Crystal record: Mn9Pd2Pb (Imm2)

The starting structure is that of Pd9Tl2Pb (I4mm), with Pd replaced by Mn, and Tl replaced by Pd.

VASP relaxed the atoms and the lattice in PBE, with PBE PAW potentials (Mn_pv, Pd, Pb_d), a 520 eV cutoff, Gaussian smearing of 0.1 eV and 7×7×1 k-points along the computed cell's own vectors. The spins are collinear and spin–orbit coupling is left out, so no moment has an orbital part. An atom's moment is the part within a sphere round it, so the atoms' moments needn't add up to the cell's. In a test, such moments on V to Ni lay typically 0.2 to 0.4 μB from measured ordered moments. In a test, a search of spin orders like the one below ended with antiparallel spins for three in four known antiferromagnets, and with parallel ones for seven in eight ferromagnets.

Computing times, on virtual CPUs of a shared server
Method | k-points | Work | Runs | Total CPU time
PBE (VASP) | 7×7×1 | 1 cell of 24 atoms, relaxed | 18 | 21 h
A total includes any relaxation, mostly from another method's geometry, and further runs for band edges, spin states, other properties or references, whose cells and meshes can differ.

The relaxed crystal lies within 0.1 Å of the higher symmetry I4mm. In a test of crystals so near a higher symmetry, about one in twenty had stopped over 1 meV per atom short of its minimum. The PBE formation energy is against the pure elements, each relaxed by the same method, and has no fitted corrections. In a test on known compounds, such values lay typically 0.05 eV per atom from measured enthalpies, and over 0.18 in one case of ten.

The crystal is orthorhombic (Imm2). Its 24-atom cell in fractional coordinates:
a, b, c = 3.793, 3.858, 23.467 Å; α, β, γ = 90°, 90°, 90°
Mn 0 0.5 0.0758
Mn 0.5 0 0.0762
Mn 0.5 0 0.4181
Mn 0 0.5 0.4173
Mn 0 0 0.4977
Mn 0 0.5 0.2558
Mn 0.5 0 0.2577
Mn 0.5 0.5 0.1601
Mn 0 0 0.343
Mn 0.5 0 0.5758
Mn 0 0.5 0.5762
Mn 0 0.5 0.9181
Mn 0.5 0 0.9173
Mn 0.5 0.5 0.9977
Mn 0.5 0 0.7558
Mn 0 0.5 0.7577
Mn 0 0 0.6601
Mn 0.5 0.5 0.843
Pd 0.5 0.5 0.3362
Pd 0.5 0.5 0.497
Pd 0 0 0.8362
Pd 0 0 0.997
Pb 0 0 0.1652
Pb 0.5 0.5 0.6652

Spin moments in μB, in the same order of atoms:
PBE: 2.58 2.68 −2.83 −2.76 3.33 3.43 −3.28 −3.19 3.30 −2.58 −2.68 2.83 2.76 −3.33 −3.43 3.28 3.19 −3.30 0.02 −0.06 −0.02 0.06 0.01 −0.01

Property | Method and value
Net spin moment of the 24-atom cell | PBE gives 0.00 μB
Formation energy | PBE gives 0.158 eV/atom
Volume | PBE gives 14.31 Å³ per atom

In PBE the state given has antiparallel spins that cancel, and no gap or one of under 0.1 eV. Its spins started with sizes of 4 μB on Mn. The cell was doubled to hold this order. The crystal was first relaxed from a start with parallel spins, and two other patterns of signs were then tried at that geometry. The lower lay 198 meV per atom of Mn below the first state, so it was relaxed in its turn and is the one given. The first had parallel spins, with a net moment of 65.08 μB for this cell. An order that wasn't tried may lie lower. The relaxation kept the symmetry of the atoms and their starting spins. Any distortions of under 0.02 Å were then averaged out. The crystal started in the space group I4mm and ended in Imm2. That change may belong to this one state at 0 K, and need not be seen in a sample.

As the formation energy is positive, the crystal is unstable against its elements in this method.